Relaxed structures: Sc2In2AlN5

Films of Sc2In2AlN5 with (010) faces were cut to different thicknesses. Each has the bulk's composition, and bare surfaces. Indices refer to the conventional cell of the ordered crystal (Imm2). The in-plane lattice was held at the bulk's, and all atoms relaxed.

Sc2In2AlN5 (Imm2), relaxed in PBE (VASP):
{"group": "Imm2", "cell": {"a": 3.179, "b": 4.587, "c": 15.916}, "sites": [["Al", "2a", 0, 0, 0.9996], ["In", "2a", 0, 0, 0.5966], ["In", "2a", 0, 0, 0.804], ["N", "2b", 0, 0.5, 0.2005], ["N", "2b", 0, 0.5, 0.4144], ["N", "2b", 0, 0.5, 0.591], ["N", "2b", 0, 0.5, 0.798], ["N", "2b", 0, 0.5, 0.9954], ["Sc", "2a", 0, 0, 0.1973], ["Sc", "2a", 0, 0, 0.4032]]}

The (010) surface of Sc2In2AlN5 (Imm2), 4.6 Å film, relaxed in PBE (VASP):
20
Lattice="15.916 0 0 0 3.1788 0 0 0 15.2934" pbc="T T F"
In 14.357 1.589 6.307
N 0.076 0 6.408
N 12.682 0 6.391
N 3.26 0 6.484
Sc 1.677 1.589 6.479
In 11.014 1.589 6.486
N 6.49 0 6.663
N 9.309 0 6.67
Sc 4.874 1.589 6.675
Al 7.883 1.589 6.872
Al 15.841 0 8.422
Sc 12.832 0 8.618
N 1.351 1.589 8.623
N 14.448 1.589 8.63
In 3.056 0 8.807
Sc 9.635 0 8.815
N 11.218 1.589 8.809
N 4.724 1.589 8.902
N 8.034 1.589 8.885
In 6.399 0 8.986

The (010) surface of Sc2In2AlN5 (Imm2), 6.9 Å film, relaxed in PBE (VASP):
30
Lattice="15.916 0 0 0 3.1788 0 0 0 17.5868" pbc="T T F"
In 11.04 1.589 6.425
N 3.225 0 6.492
N 6.499 0 6.526
N 9.313 0 6.542
N 12.694 0 6.451
In 14.351 1.589 6.474
N 0.056 0 6.647
Sc 1.592 1.589 6.632
Sc 4.845 1.589 6.588
Al 7.945 1.589 6.721
In 3.147 0 8.793
In 6.428 0 8.793
Sc 9.612 0 8.793
Sc 12.774 0 8.793
Al 15.846 0 8.793
N 1.394 1.589 8.793
N 4.784 1.589 8.793
N 8.066 1.589 8.793
N 11.192 1.589 8.793
N 14.415 1.589 8.793
N 0.056 0 10.94
Al 7.945 1.589 10.865
N 9.313 0 11.045
Sc 1.592 1.589 10.954
Sc 4.845 1.589 10.999
N 3.225 0 11.094
N 6.499 0 11.061
N 12.694 0 11.136
In 14.351 1.589 11.112
In 11.04 1.589 11.162

The (010) surface of Sc2In2AlN5 (Imm2), 9.2 Å film, relaxed in PBE (VASP):
40
Lattice="15.916 0 0 0 3.1788 0 0 0 19.8802" pbc="T T F"
N 12.68 0 6.448
In 10.999 1.589 6.439
In 14.344 1.589 6.401
N 0.055 0 6.548
N 3.228 0 6.471
N 6.493 0 6.547
N 9.313 0 6.569
Sc 1.637 1.589 6.558
Sc 4.885 1.589 6.603
Al 7.922 1.589 6.747
Al 15.891 0 8.611
Sc 12.759 0 8.739
N 1.366 1.589 8.728
N 14.454 1.589 8.731
In 3.151 0 8.769
Sc 9.531 0 8.841
N 4.786 1.589 8.809
N 8.05 1.589 8.779
N 11.18 1.589 8.797
In 6.435 0 8.871
Sc 1.573 1.589 11.039
In 14.393 1.589 11.009
N 0.092 0 11.101
N 3.222 0 11.083
N 6.496 0 11.149
N 12.744 0 11.071
Sc 4.801 1.589 11.141
In 11.109 1.589 11.111
N 9.324 0 11.153
Al 7.933 1.589 11.269
Al 15.88 0 13.134
Sc 9.595 0 13.322
Sc 12.843 0 13.277
N 1.355 1.589 13.311
N 8.013 1.589 13.332
N 14.451 1.589 13.333
In 3.041 0 13.441
N 4.722 1.589 13.432
N 11.186 1.589 13.409
In 6.386 0 13.479
